Relaxed structures: Sc3InN4

One point defect at a time was put into Sc3InN4: Sc vacancy (site 1 of 2); In vacancy; Li interstitial. The perfect cell has 32 atoms. Its lattice was held, and the atoms relaxed.

A neutral Sc vacancy (site 1 of 2) in Sc3InN4 (R-3m), 32-atom cell, relaxed in PBEsol:
{"group": "R-3m", "cell": {"a": 6.406, "c": 31.055}, "sites": [["In", "3b", 0, 0, 0.5], ["In", "9d", 0, 0.5, 0.5], ["N", "6c", 0, 0, 0.1216], ["N", "6c", 0, 0, 0.3738], ["N", "18h", 0.0035, 0.5018, 0.1231], ["N", "18h", 0.019, 0.5095, 0.3773], ["Sc", "6c", 0, 0, 0.2496], ["Sc", "9e", 0, 0.5, 0], ["Sc", "18h", 0.0076, 0.5038, 0.7468]]}

A neutral In vacancy in Sc3InN4 (R-3m), 32-atom cell, spin-polarized, relaxed in PBEsol:
{"group": "R-3m", "cell": {"a": 6.406, "c": 31.055}, "sites": [["In", "9e", 0, 0.5, 0], ["N", "6c", 0, 0, 0.1253], ["N", "6c", 0, 0, 0.377], ["N", "18h", 0.0007, 0.5003, 0.1264], ["N", "18h", 0.0109, 0.5055, 0.3802], ["Sc", "3b", 0, 0, 0.5], ["Sc", "6c", 0, 0, 0.2487], ["Sc", "9d", 0, 0.5, 0.5], ["Sc", "18h", 0.0078, 0.5039, 0.748]]}

A neutral Li interstitial in Sc3InN4 (R-3m), 32-atom cell, relaxed in PBEsol:
{"group": "R3m", "cell": {"a": 6.406, "c": 31.055}, "sites": [["In", "3a", 0, 0, 0.5194], ["In", "9b", 0.0007, 0.5004, 0.5087], ["Li", "3a", 0, 0, 0.4497], ["N", "3a", 0, 0, 0.1311], ["N", "3a", 0, 0, 0.385], ["N", "3a", 0, 0, 0.6347], ["N", "3a", 0, 0, 0.8864], ["N", "9b", 0.0008, 0.5004, 0.6348], ["N", "9b", 0.0064, 0.5032, 0.1318], ["N", "9b", 0.0065, 0.5032, 0.8876], ["N", "9b", 0.167, 0.3339, 0.7168], ["Sc", "3a", 0, 0, 0.0074], ["Sc", "3a", 0, 0, 0.2608], ["Sc", "3a", 0, 0, 0.7592], ["Sc", "9b", 0.0225, 0.5112, 0.7552], ["Sc", "9b", 0.1668, 0.3335, 0.3424], ["Sc", "9b", 0.1684, 0.3369, 0.5945]]}
